Relaxed structures: Cu2CdGeS2Te2

The Cu and Cd atoms of Cu2CdGeS2Te2 were arranged in different patterns on the sites that they share. All patterns used one cell of 16 atoms with 6 of these sites, and the atoms and the lattice relaxed.

Cu2CdGeS2Te2 (C2), relaxed in r2SCAN (VASP):
{"group": "C2", "cell": {"a": 8.08, "b": 11.512, "c": 5.732, "beta": 133.69}, "sites": [["Cd", "2b", 0, 0.0035, 0.5], ["Cu", "2a", 0, 0.7942, 0], ["Cu", "2b", 0, 0.4974, 0.5], ["Ge", "2a", 0, 0.2793, 0], ["S", "4c", 0.2217, 0.3912, 0.9644], ["Te", "4c", 0.2227, 0.6537, 0.4833]]}

Cu2CdGeS2Te2 (C2), relaxed in PBEsol (VASP):
{"group": "C2", "cell": {"a": 7.976, "b": 11.485, "c": 5.671, "beta": 133.59}, "sites": [["Cd", "2b", 0, 0.0034, 0.5], ["Cu", "2a", 0, 0.7958, 0], ["Cu", "2b", 0, 0.4965, 0.5], ["Ge", "2a", 0, 0.2787, 0], ["S", "4c", 0.2258, 0.3919, 0.9638], ["Te", "4c", 0.2183, 0.653, 0.477]]}

Cu2CdGeS2Te2 (Ama2), relaxed in PBEsol (VASP):
{"group": "Ama2", "cell": {"a": 7.921, "b": 8.242, "c": 11.497}, "sites": [["Cd", "4a", 0, 0, 0.257], ["Cu", "4a", 0, 0, 0.7455], ["Cu", "4b", 0.25, 0.2657, 0.9528], ["Ge", "4b", 0.25, 0.2496, 0.4721], ["S", "8c", 0.0057, 0.2709, 0.3574], ["Te", "4b", 0.25, 0.0192, 0.0891], ["Te", "4b", 0.25, 0.4926, 0.1046]]}

Cu2CdGeS2Te2 (P1), relaxed in PBEsol (VASP):
16
Lattice="5.6672 -0.018 -4.1127 -5.6529 0.0057 -4.0931 -0.0174 8.0812 0.0122" pbc="T T T"
Te -1.666 4.051 -6.215
Te -1.494 8.056 -6.225
Cu -0.059 2.086 -6.116
Cu 0.014 5.975 -6.122
S 1.235 2.047 -4.266
Ge 2.43 0.009 -4.085
Ge -3.142 4.05 -4.099
S -4.632 5.81 -4.087
S 1.092 6.148 -4.12
Cd -3.284 8.012 -4.121
S -4.521 2.189 -3.951
Cu 2.264 4.144 -4.015
Cd -0.091 2.101 -2.125
Cu 0.145 5.902 -2.108
Te -1.791 4.225 -1.914
Te -1.58 7.858 -1.942
